Relaxed structures: Ta5W5Mo2

One point defect at a time was put into Ta5W5Mo2: Ta vacancy (next to 2 Mo, 2 Ta and 4 W); Ta vacancy (next to 2 Mo, 6 Ta and 6 W). The perfect cell has 36 atoms. Its lattice was held, and the atoms relaxed.

Ta5W5Mo2 (C2/m), relaxed in r2SCAN:
{"group": "C2/m", "cell": {"a": 9.667, "b": 4.53, "c": 9.632, "beta": 109.25}, "sites": [["Mo", "4i", 0.0823, 0, 0.7538], ["Ta", "2a", 0, 0, 0], ["Ta", "4i", 0.1628, 0, 0.5023], ["Ta", "4i", 0.2456, 0.5, 0.7496], ["W", "2d", 0, 0.5, 0.5], ["W", "4i", 0.0795, 0.5, 0.2478], ["W", "4i", 0.1696, 0.5, 0.0051]]}

Ta5W5Mo2 (C2/m), relaxed in PBEsol:
{"group": "C2/m", "cell": {"a": 9.603, "b": 4.512, "c": 9.567, "beta": 109.26}, "sites": [["Mo", "4i", 0.0826, 0, 0.7533], ["Ta", "2a", 0, 0, 0], ["Ta", "4i", 0.1634, 0, 0.5018], ["Ta", "4i", 0.2463, 0.5, 0.75], ["W", "2d", 0, 0.5, 0.5], ["W", "4i", 0.08, 0.5, 0.248], ["W", "4i", 0.1691, 0.5, 0.0042]]}

Ta5W5Mo2 (C2/m), relaxed in r2SCAN+D3(BJ)-ATM:
{"group": "C2/m", "cell": {"a": 9.646, "b": 4.521, "c": 9.61, "beta": 109.25}, "sites": [["Mo", "4i", 0.0823, 0, 0.7537], ["Ta", "2a", 0, 0, 0], ["Ta", "4i", 0.1629, 0, 0.5022], ["Ta", "4i", 0.2457, 0.5, 0.7497], ["W", "2d", 0, 0.5, 0.5], ["W", "4i", 0.0796, 0.5, 0.2479], ["W", "4i", 0.1696, 0.5, 0.005]]}

A neutral Ta vacancy (next to 2 Mo, 2 Ta and 4 W) in Ta5W5Mo2 (C2/m), 36-atom cell, relaxed in r2SCAN:
{"group": "C2/m", "cell": {"a": 9.667, "b": 13.589, "c": 9.632, "beta": 109.25}, "sites": [["Mo", "4i", 0.0808, 0, 0.7597], ["Mo", "8j", 0.0846, 0.3339, 0.7556], ["Ta", "4g", 0, 0.3322, 0], ["Ta", "4i", 0.1621, 0, 0.5], ["Ta", "4i", 0.2446, 0, 0.2407], ["Ta", "8j", 0.1631, 0.3339, 0.5031], ["Ta", "8j", 0.2456, 0.1664, 0.7512], ["W", "2d", 0, 0.5, 0.5], ["W", "4h", 0, 0.1662, 0.5], ["W", "4i", 0.0786, 0.5, 0.2487], ["W", "4i", 0.1698, 0.5, 0.0055], ["W", "8j", 0.0787, 0.167, 0.2468], ["W", "8j", 0.1662, 0.1629, 0.0059]]}

A neutral Ta vacancy (next to 2 Mo, 2 Ta and 4 W) in Ta5W5Mo2 (C2/m), 36-atom cell, relaxed in PBEsol:
{"group": "C2/m", "cell": {"a": 9.603, "b": 13.537, "c": 9.567, "beta": 109.26}, "sites": [["Mo", "4i", 0.0811, 0, 0.7591], ["Mo", "8j", 0.0849, 0.3339, 0.7551], ["Ta", "4g", 0, 0.3323, 0], ["Ta", "4i", 0.1626, 0, 0.4998], ["Ta", "4i", 0.2443, 0, 0.2408], ["Ta", "8j", 0.1637, 0.3339, 0.5025], ["Ta", "8j", 0.2462, 0.1664, 0.7515], ["W", "2d", 0, 0.5, 0.5], ["W", "4h", 0, 0.1663, 0.5], ["W", "4i", 0.0789, 0.5, 0.2487], ["W", "4i", 0.1693, 0.5, 0.0048], ["W", "8j", 0.079, 0.167, 0.2469], ["W", "8j", 0.1662, 0.1631, 0.0051]]}

A neutral Ta vacancy (next to 2 Mo, 2 Ta and 4 W) in Ta5W5Mo2 (C2/m), 36-atom cell, relaxed in r2SCAN+D3(BJ)-ATM:
{"group": "C2/m", "cell": {"a": 9.646, "b": 13.562, "c": 9.61, "beta": 109.25}, "sites": [["Mo", "4i", 0.0807, 0, 0.7598], ["Mo", "8j", 0.0847, 0.3339, 0.7555], ["Ta", "4g", 0, 0.3322, 0], ["Ta", "4i", 0.1622, 0, 0.5], ["Ta", "4i", 0.2445, 0, 0.2407], ["Ta", "8j", 0.1632, 0.3339, 0.503], ["Ta", "8j", 0.2456, 0.1664, 0.7512], ["W", "2d", 0, 0.5, 0.5], ["W", "4h", 0, 0.1662, 0.5], ["W", "4i", 0.0786, 0.5, 0.2487], ["W", "4i", 0.1697, 0.5, 0.0054], ["W", "8j", 0.0788, 0.167, 0.2468], ["W", "8j", 0.1661, 0.1628, 0.0058]]}

A neutral Ta vacancy (next to 2 Mo, 6 Ta and 6 W) in Ta5W5Mo2 (C2/m), 36-atom cell, relaxed in r2SCAN (doubtful: the result may have an error that comes from the set-up or the analysis):
35
Lattice="4.8335 -6.7946 -0.0069 -4.8335 -6.7946 0.0069 3.1629 0 -9.098" pbc="T T T"
W -0.045 -9.046 -9.054
Ta -1.672 -6.795 -9.08
W 4.787 -6.795 -9.054
W -0.045 -4.543 -9.054
W 3.131 -11.306 -6.859
W 3.131 -2.284 -6.859
Ta 4.841 -9.063 -6.807
Mo 1.569 -9.043 -6.841
W 3.148 -6.795 -6.843
Mo 6.453 -6.795 -6.837
Mo 1.569 -4.546 -6.841
Ta 4.841 -4.526 -6.807
Ta -0.07 -6.795 -6.73
W 1.619 -11.363 -4.556
Ta -0.043 -8.971 -4.571
Ta 4.874 -6.795 -4.576
Ta -0.043 -4.618 -4.571
W 1.619 -2.226 -4.556
Ta 3.15 -9.084 -4.528
W 1.609 -6.795 -4.534
Ta 3.15 -4.506 -4.528
W 0.028 -11.318 -2.272
Ta -1.669 -9.054 -2.265
Mo 1.568 -9.063 -2.257
Mo -3.23 -6.795 -2.269
W 0.007 -6.795 -2.294
Ta 3.183 -6.795 -2.285
Ta -1.669 -4.535 -2.265
Mo 1.568 -4.527 -2.257
W 0.028 -2.271 -2.272
W 3.214 -9.065 -0.053
W -1.63 -6.795 -0.053
W 3.214 -4.524 -0.053
Ta 0.005 -9.051 0
Ta 0.005 -4.538 0

A neutral Ta vacancy (next to 2 Mo, 6 Ta and 6 W) in Ta5W5Mo2 (C2/m), 36-atom cell, relaxed in PBEsol (doubtful: the result may have an error that comes from the set-up or the analysis):
35
Lattice="4.8014 -6.7685 -0.007 -4.8014 -6.7685 0.007 3.142 0 -9.0368" pbc="T T T"
W -0.047 -9.013 -9
Ta 3.146 -9.017 -9.036
Ta -1.659 -6.768 -9.02
W 4.754 -6.768 -8.999
W -0.047 -4.524 -9
Ta 3.146 -4.52 -9.036
W 3.111 -11.265 -6.809
Mo 1.556 -9.009 -6.792
Ta 4.802 -9.029 -6.765
W 3.131 -6.768 -6.795
Mo 6.405 -6.768 -6.787
Mo 1.556 -4.528 -6.792
Ta 4.802 -4.508 -6.765
W 3.111 -2.272 -6.809
Ta -0.07 -6.768 -6.694
W 1.603 -11.316 -4.525
Ta 3.135 -9.047 -4.502
Ta -0.045 -8.938 -4.537
W 1.599 -6.768 -4.505
Ta 4.84 -6.768 -4.541
Ta -0.045 -4.599 -4.537
Ta 3.135 -4.49 -4.502
W 1.603 -2.221 -4.525
W 0.025 -11.273 -2.26
Ta -1.652 -9.016 -2.25
Mo -3.202 -6.768 -2.255
W 0.005 -6.768 -2.275
Ta 3.168 -6.768 -2.265
Ta -1.652 -4.521 -2.25
W 0.025 -2.264 -2.26
Mo 1.562 -9.027 -2.245
Mo 1.562 -4.51 -2.245
W 3.194 -9.032 -0.046
W -1.616 -6.768 -0.044
W 3.194 -4.505 -0.046

A neutral Ta vacancy (next to 2 Mo, 6 Ta and 6 W) in Ta5W5Mo2 (C2/m), 36-atom cell, relaxed in r2SCAN+D3(BJ)-ATM (doubtful: the result may have an error that comes from the set-up or the analysis):
35
Lattice="4.823 -6.781 -0.0067 -4.823 -6.781 0.0067 3.1555 0 -9.0768" pbc="T T T"
Ta -1.669 -6.781 -9.059
W -0.046 -9.028 -9.034
W 4.776 -6.781 -9.033
W -0.046 -4.534 -9.034
W 3.124 -11.284 -6.842
Mo 1.565 -9.025 -6.824
Ta 4.829 -9.045 -6.792
W 3.141 -6.781 -6.827
Mo 6.438 -6.781 -6.82
Mo 1.565 -4.537 -6.824
Ta 4.829 -4.517 -6.792
W 3.124 -2.278 -6.842
Ta -0.071 -6.781 -6.714
Ta -0.044 -8.952 -4.56
Ta 4.863 -6.781 -4.565
Ta -0.044 -4.61 -4.56
W 1.616 -11.342 -4.545
Ta 3.144 -9.065 -4.518
W 1.605 -6.781 -4.524
Ta 3.144 -4.497 -4.518
W 1.616 -2.22 -4.545
W 0.028 -11.295 -2.268
Ta -1.665 -9.035 -2.26
Mo 1.565 -9.044 -2.253
Mo -3.221 -6.781 -2.266
W 0.006 -6.781 -2.291
Ta 3.176 -6.781 -2.278
Ta -1.665 -4.527 -2.26
Mo 1.565 -4.518 -2.253
W 0.028 -2.267 -2.268
W 3.207 -9.047 -0.052
W -1.626 -6.781 -0.052
W 3.207 -4.515 -0.052
Ta 0.005 -9.033 0
Ta 0.005 -4.529 0
